Crystal record: Al4As3P (P3m1)

This crystal was modelled from Al4As3Sb (P3m1; itself made from AlAs by substitution) by replacing Sb by P.

We optimised the atoms and lattice with plane-wave PBEsol in VASP, keeping the symmetry. We then ran G0W0@PBE (VASP) on the result. For comparison we relaxed it with the machine-learned potential SevenNet-l3i5+D3(BJ).

Computing times, on virtual CPUs of a shared server
Method | k-points | One run
PBEsol (VASP) | 7×7×2 | not given
r2SCAN+D3(BJ) (GPAW) | 7×7×2 | 2 min on 2 CPUs
HSE06@PBE (GPAW) | 4×4×1 | 27 s on 2 CPUs
G0W0@PBE (VASP) | 3×3×1 | not given
SevenNet-l3i5+D3(BJ) | n/a | under 1 s on 1 CPU
One run is the wall time to compute the 8-atom cell from scratch, at fixed geometry with those k-points, plus any analysis of its bands, orbitals and charges, which differs between methods.

The G0W0@PBE k-mesh misses a band edge, which was reached by a step of 0.30 eV along the PBEsol bands. The formation energy's elemental references include orthorhombic P. The hardness isn't simulated, but is estimated as 0.151 times the shear modulus, by Teter's empirical rule. In tests on known covalent crystals, that was typically within 20% of the measured hardness, and at times 50% off. It leaves out the hardening of real samples by alloying, dopants and other defects.

Trigonal, P3m1 (No. 156), with a = 3.972 Å, c = 13.048 Å
Al 1b (1/3, 2/3, 0.0014), 1c (2/3, 1/3, 0.7479), 1b (1/3, 2/3, 0.4940), 1c (2/3, 1/3, 0.2553)
As 1b (1/3, 2/3, 0.8126), 1c (2/3, 1/3, 0.5591), 1c (2/3, 1/3, 0.0662)
P 1b (1/3, 2/3, 0.3116)

At 0 K, PBEsol finds no imaginary vibration at the zone centre.

Property | PBEsol | G0W0@PBE | SevenNet-l3i5+D3(BJ)
Band gap (eV) | 1.56 | 2.32 | n/a
Formation energy (eV/atom) | −0.459 | n/a | −0.470
Volume per atom (Å³) | 22.28 | n/a | 22.02
Bulk modulus (GPa) | 76 | n/a | 79
Vickers hardness estimate (GPa) | 5.9 | n/a | 4.8

In PBEsol the gap is indirect; the valence edge is mainly As p.